Relaxed structures: TiSiC2

In TiSiC2, one Ti atom in 8 was replaced by Zr or Nb. All runs used one cell of 32 atoms, in which the atoms and the lattice relaxed.

Zr substituting for Ti in TiSiC2 (P63mc), 1 in 8, relaxed in PBEsol (GPAW):
{"group": "P3m1", "cell": {"a": 6.375, "c": 10.728}, "sites": [["C", "1a", 0, 0, 0.2672], ["C", "1b", "1/3", "2/3", 0.7546], ["C", "1c", "2/3", "1/3", 0.4901], ["C", "1c", "2/3", "1/3", 0.9904], ["C", "3d", 0.0006, 0.5003, 0.2586], ["C", "3d", 0.1667, 0.3334, 0.4925], ["C", "3d", 0.174, 0.348, 0.9857], ["C", "3d", 0.3336, 0.1668, 0.7575], ["Si", "1c", "2/3", "1/3", 0.3118], ["Si", "1c", "2/3", "1/3", 0.8118], ["Si", "3d", 0.1674, 0.3348, 0.3149], ["Si", "3d", 0.1676, 0.3352, 0.8086], ["Ti", "1b", "1/3", "2/3", 0.5638], ["Ti", "3d", 0.0013, 0.5007, 0.0636], ["Ti", "3d", 0.334, 0.167, 0.5643], ["Zr", "1a", 0, 0, 0.0653]]}

Nb substituting for Ti in TiSiC2 (P63mc), 1 in 8, relaxed in PBEsol (GPAW):
{"group": "P3m1", "cell": {"a": 6.352, "c": 10.697}, "sites": [["C", "1a", 0, 0, 0.261], ["C", "1b", "1/3", "2/3", 0.7581], ["C", "1c", "2/3", "1/3", 0.4898], ["C", "1c", "2/3", "1/3", 0.991], ["C", "3d", 0, 0.5, 0.258], ["C", "3d", 0.1664, 0.3328, 0.9888], ["C", "3d", 0.1668, 0.3336, 0.4909], ["C", "3d", 0.3338, 0.1669, 0.758], ["Nb", "1a", 0, 0, 0.0657], ["Si", "1c", "2/3", "1/3", 0.3122], ["Si", "1c", "2/3", "1/3", 0.8117], ["Si", "3d", 0.1667, 0.3335, 0.809], ["Si", "3d", 0.1679, 0.3359, 0.3137], ["Ti", "1b", "1/3", "2/3", 0.5638], ["Ti", "3d", 0.3339, 0.167, 0.5634], ["Ti", "3d", 0.5006, 0.0012, 0.0645]]}
